Relaxed structures: ZrSnS3Se

In ZrSnS3Se, one Sn atom in 4 (5-fold site) was replaced by In or W. All runs used one cell of 24 atoms, in which the atoms and the lattice relaxed.

ZrSnS3Se (P1), relaxed in r2SCAN+rVV10:
24
Lattice="0.0003 -7.3728 0.0003 1.6837 3.6866 -6.265 10.8797 -1.8439 5.9725" pbc="T T T"
S 2.811 -1.843 -4.88
S 2.811 1.843 -4.88
S 5.579 -3.687 -3.062
S 5.579 0 -3.062
Se 2.136 -3.686 -1.76
Se 2.135 0 -1.76
Sn 6.696 -5.53 -1.67
Sn 6.696 -1.843 -1.671
S 7.818 -3.687 -0.288
S 7.818 0 -0.288
Sn 0.075 -3.686 -0.052
Sn 0.074 0 -0.052
S 4.741 -5.53 0.076
S 4.74 -1.844 0.076
S 10.573 -5.53 1.418
S 10.572 -1.844 1.418
Zr 5.861 -7.373 1.457
Zr 5.861 -3.687 1.456
Zr 11.667 -3.687 2.74
Zr 11.667 -0.001 2.74
S 6.979 -5.53 2.855
S 6.978 -1.843 2.855
Se 9.607 -7.373 4.546
Se 9.607 -3.687 4.546

ZrSnS3Se (P1), relaxed in rVV10:
24
Lattice="-0.0008 -7.4521 -0.0001 1.7586 3.7261 -6.4062 10.7114 -1.8617 5.9329" pbc="T T T"
S 2.873 -1.863 -4.928
S 2.874 1.863 -4.928
S 5.543 -3.725 -3.244
S 5.544 0.001 -3.244
Se 2.234 -3.726 -1.922
Se 2.234 0 -1.921
Sn 6.634 -5.588 -1.771
Sn 6.634 -1.862 -1.771
S 7.773 -3.726 -0.338
S 7.774 0.001 -0.338
Sn 0.276 -3.726 -0.146
Sn 0.276 0 -0.146
S 4.66 -5.588 0.051
S 4.661 -1.862 0.051
S 10.312 -5.588 1.325
S 10.313 -1.861 1.325
Zr 5.812 -7.451 1.431
Zr 5.813 -3.725 1.431
Zr 11.425 -3.725 2.531
Zr 11.425 0.002 2.531
S 6.915 -5.589 2.853
S 6.916 -1.862 2.853
Se 9.475 -7.451 4.522
Se 9.475 -3.725 4.522

In substituting for Sn (5-fold site) in ZrSnS3Se (P1), 1 in 4, relaxed in r2SCAN+rVV10:
24
Lattice="-0.0015 -7.3551 -0.0004 1.7066 3.6776 -6.2828 10.7861 -1.8363 5.9269" pbc="T T T"
S 2.839 -1.795 -4.846
S 2.839 1.794 -4.846
S 5.555 -3.678 -3.116
S 5.557 0.003 -3.111
Se 2.162 -3.678 -1.777
Se 2.134 0 -1.779
Sn 6.671 -5.515 -1.723
Sn 6.66 -1.837 -1.718
S 7.779 -3.675 -0.335
S 7.782 0 -0.334
S 4.706 -5.516 0.027
Sn 0.124 -3.678 -0.048
S 4.699 -1.836 0.032
In 0.076 0 0.011
Zr 5.821 -7.352 1.418
S 10.42 -5.514 1.426
Zr 5.815 -3.678 1.419
S 10.44 -1.836 1.384
Zr 11.579 -3.666 2.651
Zr 11.58 -0.007 2.652
S 6.923 -5.515 2.815
S 6.938 -1.838 2.815
Se 9.545 -7.325 4.496
Se 9.546 -3.702 4.496

In substituting for Sn (5-fold site) in ZrSnS3Se (P1), 1 in 4, relaxed in rVV10:
24
Lattice="-0.0005 -7.4493 -0.0003 1.79 3.7245 -6.4287 10.5867 -1.8613 5.8664" pbc="T T T"
S 2.908 -1.823 -4.915
S 2.907 1.822 -4.915
S 5.513 -3.727 -3.317
S 5.513 0.004 -3.31
Se 2.262 -3.726 -1.908
Se 2.202 0 -1.89
Sn 6.611 -5.587 -1.847
Sn 6.578 -1.861 -1.833
S 7.719 -3.721 -0.403
S 7.722 -0.003 -0.4
Sn 0.302 -3.725 -0.125
S 4.616 -5.588 -0.023
S 4.601 -1.86 -0.013
In 0.21 0 -0.045
S 10.222 -5.586 1.262
S 10.175 -1.862 1.288
Zr 5.751 -7.443 1.373
Zr 5.745 -3.73 1.375
Zr 11.359 -3.705 2.449
Zr 11.358 -0.018 2.448
S 6.833 -5.586 2.788
S 6.855 -1.862 2.789
Se 9.381 -7.409 4.424
Se 9.382 -3.763 4.424

W substituting for Sn (5-fold site) in ZrSnS3Se (P1), 1 in 4, relaxed in r2SCAN+rVV10:
24
Lattice="-0.0002 -7.3987 0 1.6569 3.6994 -6.2163 10.7221 -1.8494 5.9305" pbc="T T T"
S 2.719 -1.972 -4.894
S 2.72 1.971 -4.894
S 5.466 -3.696 -3.096
S 5.453 -0.002 -3.098
Se 2.12 -3.7 -1.808
Sn 6.559 -5.549 -1.677
Sn 6.568 -1.849 -1.68
Se 2.161 0 -1.608
S 7.708 -3.699 -0.288
S 7.712 0 -0.292
W 0.332 -0.001 -0.132
S 4.636 -5.552 0.067
S 4.64 -1.846 0.063
Zr 5.8 -7.399 1.443
Zr 5.792 -3.698 1.437
S 10.304 -5.549 1.458
S 10.394 -1.85 1.503
Zr 11.462 -7.32 2.696
Zr 11.463 -3.777 2.696
S 6.904 -5.544 2.84
S 6.888 -1.854 2.835
Se 9.544 -7.603 4.626
Se 9.545 -3.495 4.626
Sn 10.722 -5.549 5.892

W substituting for Sn (5-fold site) in ZrSnS3Se (P1), 1 in 4, relaxed in rVV10:
24
Lattice="-0.0003 -7.5044 -0.0001 1.7088 3.7522 -6.3367 10.6251 -1.8756 5.9302" pbc="T T T"
S 2.772 -2.051 -4.973
S 2.772 2.05 -4.973
S 5.452 -3.751 -3.259
S 5.429 0 -3.263
Se 2.188 -3.753 -1.896
Sn 6.525 -5.627 -1.771
Sn 6.53 -1.876 -1.774
Se 2.243 -0.001 -1.662
S 7.697 -3.75 -0.335
S 7.705 -0.001 -0.343
W 0.406 0 -0.172
Sn 0.053 -3.752 -0.067
S 4.592 -5.633 0.042
S 4.595 -1.871 0.038
Zr 5.793 -7.504 1.415
Zr 5.776 -3.752 1.408
S 10.334 -1.876 1.427
S 10.091 -5.628 1.515
Zr 11.358 -7.414 2.624
Zr 11.358 -3.842 2.624
S 6.875 -5.621 2.83
S 6.864 -1.882 2.814
Se 9.443 -7.747 4.604
Se 9.444 -3.509 4.604
